Relaxed structures: CoTe

In CoTe, one Te atom in 16 was replaced by Cl or Br. All runs used one cell of 32 atoms, in which the atoms and the lattice relaxed.

Cl substituting for Te in CoTe (P4/nmm), 1 in 16, relaxed in r2SCAN+rVV10:
{"group": "I4mm", "cell": {"a": 10.455, "c": 12.047}, "sites": [["Cl", "2a", 0, 0, 0.7566], ["Co", "8c", 0.1197, 0.1197, 0.8719], ["Co", "8c", 0.125, 0.125, 0.3739], ["Co", "16e", 0.1245, 0.3747, 0.3753], ["Te", "2a", 0, 0, 0.24], ["Te", "4b", 0, 0.5, 0.2409], ["Te", "8c", 0.2481, 0.2481, 0.7424], ["Te", "8d", 0, 0.2486, 0.5093], ["Te", "8d", 0, 0.2496, 0.0073]]}

Cl substituting for Te in CoTe (P4/nmm), 1 in 16, relaxed in rVV10:
{"group": "I4mm", "cell": {"a": 10.658, "c": 12.195}, "sites": [["Cl", "2a", 0, 0, 0.7529], ["Co", "8c", 0.1199, 0.1199, 0.872], ["Co", "8c", 0.125, 0.125, 0.3739], ["Co", "16e", 0.1246, 0.3746, 0.3755], ["Te", "2a", 0, 0, 0.2387], ["Te", "4b", 0, 0.5, 0.2401], ["Te", "8c", 0.2481, 0.2481, 0.741], ["Te", "8d", 0, 0.2485, 0.5106], ["Te", "8d", 0, 0.2493, 0.0085]]}

Br substituting for Te in CoTe (P4/nmm), 1 in 16, relaxed in r2SCAN+rVV10:
{"group": "I4mm", "cell": {"a": 10.476, "c": 12.071}, "sites": [["Br", "2a", 0, 0, 0.7411], ["Co", "8c", 0.1202, 0.1202, 0.8729], ["Co", "8c", 0.1242, 0.1242, 0.375], ["Co", "16e", 0.1241, 0.3756, 0.3754], ["Te", "2a", 0, 0, 0.2401], ["Te", "4b", 0, 0.5, 0.2406], ["Te", "8c", 0.2492, 0.2492, 0.7445], ["Te", "8d", 0, 0.2491, 0.0072], ["Te", "8d", 0, 0.2498, 0.509]]}

Br substituting for Te in CoTe (P4/nmm), 1 in 16, relaxed in rVV10:
{"group": "I4mm", "cell": {"a": 10.678, "c": 12.22}, "sites": [["Br", "2a", 0, 0, 0.7372], ["Co", "8c", 0.1203, 0.1203, 0.873], ["Co", "8c", 0.1246, 0.1246, 0.3749], ["Co", "16e", 0.1244, 0.3751, 0.3756], ["Te", "2a", 0, 0, 0.2394], ["Te", "4b", 0, 0.5, 0.2402], ["Te", "8c", 0.2489, 0.2489, 0.7427], ["Te", "8d", 0, 0.249, 0.0084], ["Te", "8d", 0, 0.2494, 0.5104]]}
